Relaxed structures: Hf2TiCN2

One point defect at a time was put into Hf2TiCN2: N-on-C antisite; C-on-N antisite (site 2 of 2). The perfect cell has 30 atoms. Its lattice was held, and the atoms relaxed.

A neutral N-on-C antisite in Hf2TiCN2 (Imm2), 30-atom cell, relaxed in PBE (VASP):
30
Lattice="-4.7604 -2.2533 -4.7545 -4.7604 -2.2533 4.7545 -6.3472 4.5066 0" pbc="T T T"
Ti -11.113 2.243 -4.699
C -6.353 -2.252 -3.211
Hf -9.509 0.002 -3.192
Hf -6.341 0.006 -3.187
C -9.519 2.246 -3.215
Hf -7.919 -2.256 -1.588
N -11.098 -0.009 -1.58
N -7.938 -0.009 -1.57
N -4.76 0 -1.558
Hf -11.107 2.252 -1.604
Hf -7.934 2.253 -1.597
N -9.521 -2.253 -0.004
N -6.351 -2.245 0.004
Ti -6.385 0.003 0.039
Ti -3.135 -0.003 0.039
N -6.342 2.245 0.014
N -3.17 2.245 0.004
N -9.526 2.262 0.014
Ti -12.694 0 0.057
Ti -9.516 0.011 0.055
C -11.11 0.008 1.54
C -7.929 -0.002 1.543
Hf -7.94 -2.259 1.567
Hf -4.772 -2.256 1.563
N -4.76 0 1.57
Hf -7.934 2.253 1.566
N -6.343 -2.244 3.184
Hf -9.522 0.002 3.151
Hf -6.363 0.003 3.166
N -9.53 2.263 3.174

A neutral C-on-N antisite (site 2 of 2) in Hf2TiCN2 (Imm2), 30-atom cell, relaxed in PBE (VASP):
30
Lattice="-4.7604 -2.2533 -4.7545 -4.7604 -2.2533 4.7545 -6.3472 4.5066 0" pbc="T T T"
Ti -4.79 -2.243 -4.736
N -7.939 0.015 -4.742
C -6.347 -2.253 -3.206
Hf -9.521 0 -3.192
Hf -6.347 -0.003 -3.187
C -9.521 2.247 -3.218
Hf -7.939 -2.259 -1.599
Hf -4.756 -2.248 -1.599
N -11.105 0.014 -1.575
N -7.937 -0.014 -1.575
N -4.775 0.001 -1.571
Hf -7.924 2.249 -1.59
N -6.347 -2.253 0
N -9.524 -2.237 0.007
Ti -3.144 -0.01 0.019
N -9.518 2.237 0.007
N -6.343 2.239 0.013
Ti -12.7 0.017 0.053
Ti -9.521 0 0.055
Ti -6.342 -0.017 0.053
C -11.103 -0.007 1.533
C -7.939 0.007 1.533
C -4.761 0.007 1.536
Hf -7.924 -2.255 1.587
Hf -4.771 -2.252 1.587
Hf -7.934 2.256 1.568
C -6.347 -2.253 3.224
Hf -9.521 0 3.156
Hf -6.357 0.004 3.165
N -9.507 2.252 3.184
